Relaxed structures: NbN

In strained NbN, one N atom in 18 was replaced by C or O. All runs used one cell of 36 atoms, in which the atoms and the lattice normal to the strained plane relaxed.

NbN (P-6m2), under +1.5% of biaxial strain in the (0001) plane, relaxed in PBE (Quantum ESPRESSO):
{"group": "P-6m2", "cell": {"a": 2.999, "c": 2.869}, "sites": [["N", "1c", "1/3", "2/3", 0], ["Nb", "1f", "2/3", "1/3", 0.5]]}

C substituting for N in NbN (P-6m2), under +1.5% of biaxial strain in the (0001) plane, 1 in 18, relaxed in PBE (Quantum ESPRESSO):
{"group": "R3m", "cell": {"a": 8.996, "c": 17.205}, "sites": [["C", "3a", 0, 0, 0.8888], ["N", "3a", 0, 0, 0.0562], ["N", "3a", 0, 0, 0.2222], ["N", "3a", 0, 0, 0.3888], ["N", "3a", 0, 0, 0.5556], ["N", "3a", 0, 0, 0.7217], ["N", "18c", 0.0007, 0.3333, 0.0556], ["N", "18c", 0.0009, 0.3334, 0.2222], ["Nb", "9b", 0.2221, 0.111, 0.1389], ["Nb", "9b", 0.2221, 0.111, 0.972], ["Nb", "9b", 0.2221, 0.4443, 0.4724], ["Nb", "9b", 0.2222, 0.4443, 0.3056], ["Nb", "9b", 0.2222, 0.4444, 0.9722], ["Nb", "9b", 0.2222, 0.4444, 0.1389]]}

O substituting for N in NbN (P-6m2), under +1.5% of biaxial strain in the (0001) plane, 1 in 18, relaxed in PBE (Quantum ESPRESSO):
{"group": "R3m", "cell": {"a": 8.996, "c": 17.243}, "sites": [["N", "3a", 0, 0, 0.0553], ["N", "3a", 0, 0, 0.2222], ["N", "3a", 0, 0, 0.3888], ["N", "3a", 0, 0, 0.5555], ["N", "3a", 0, 0, 0.7226], ["N", "18c", 0.0006, 0.3335, 0.3889], ["N", "18c", 0.0011, 0.3339, 0.5556], ["Nb", "9b", 0.221, 0.4421, 0.6398], ["Nb", "9b", 0.2211, 0.4422, 0.4713], ["Nb", "9b", 0.2221, 0.1111, 0.4722], ["Nb", "9b", 0.2221, 0.1111, 0.6387], ["Nb", "9b", 0.2221, 0.4442, 0.8057], ["Nb", "9b", 0.2222, 0.4443, 0.9722], ["O", "3a", 0, 0, 0.8889]]}
